Relaxed structures: MgMn2Rh3

In MgMn2Rh3, every Mg atom was replaced by Li, Cd or In. Each began in the structure of MgMn2Rh3, and the atoms and the lattice relaxed within its symmetry.

MgMn2Rh3 (P4/mmm), spin-polarized, relaxed in PBEsol (VASP):
{"group": "P4/mmm", "cell": {"a": 2.994, "c": 9.163}, "sites": [["Mg", "1a", 0, 0, 0], ["Mn", "2g", 0, 0, 0.3368], ["Rh", "1d", 0.5, 0.5, 0.5], ["Rh", "2h", 0.5, 0.5, 0.1826]]}

LiMn2Rh3 (P4/mmm), spin-polarized, relaxed in PBEsol (VASP):
{"group": "P4/mmm", "cell": {"a": 2.969, "c": 8.611}, "sites": [["Li", "1a", 0, 0, 0], ["Mn", "2g", 0, 0, 0.3241], ["Rh", "1d", 0.5, 0.5, 0.5], ["Rh", "2h", 0.5, 0.5, 0.1618]]}

CdMn2Rh3 (P4/mmm), spin-polarized, relaxed in PBEsol (VASP):
{"group": "P4/mmm", "cell": {"a": 2.982, "c": 9.556}, "sites": [["Cd", "1a", 0, 0, 0], ["Mn", "2g", 0, 0, 0.3426], ["Rh", "1d", 0.5, 0.5, 0.5], ["Rh", "2h", 0.5, 0.5, 0.1966]]}
